Relaxed structures: GaAlP2

Biaxial strain was applied to GaAlP2 in the (110) plane. Positive strain is tensile. Indices refer to the conventional cell of the ordered crystal (P-4m2). On the cubic axes of the simpler crystal in which Al and Ga aren't told apart, (110) is of the type {100}. The atoms and the rest of the lattice relaxed, so that the only stress is the imposed one.

GaAlP2 (P-4m2), -1.2% biaxial strain in the (110) plane, relaxed in PBEsol (VASP):
{"group": "C222", "cell": {"a": 5.392, "b": 5.52, "c": 5.385}, "sites": [["Al", "2c", 0, 0.5, 0.5], ["Ga", "2a", 0, 0, 0], ["P", "4k", 0.25, 0.25, 0.7503]]}

GaAlP2 (P-4m2), +1.2% biaxial strain in the (110) plane, relaxed in PBEsol (VASP):
{"group": "C222", "cell": {"a": 5.393, "b": 5.523, "c": 5.515}, "sites": [["Al", "2c", 0, 0.5, 0.5], ["Ga", "2a", 0, 0, 0], ["P", "4k", 0.25, 0.25, 0.2495]]}

GaAlP2 (P-4m2), +2.4% biaxial strain in the (110) plane, relaxed in PBEsol (VASP):
{"group": "C222", "cell": {"a": 5.328, "b": 5.588, "c": 5.581}, "sites": [["Al", "2c", 0, 0.5, 0.5], ["Ga", "2a", 0, 0, 0], ["P", "4k", 0.25, 0.25, 0.2494]]}

GaAlP2 (P-4m2), +2.4% biaxial strain in the (110) plane, other dimensions held, relaxed in PBEsol (VASP):
{"group": "C222", "cell": {"a": 5.457, "b": 5.588, "c": 5.581}, "sites": [["Al", "2c", 0, 0.5, 0.5], ["Ga", "2a", 0, 0, 0], ["P", "4k", 0.25, 0.25, 0.2497]]}
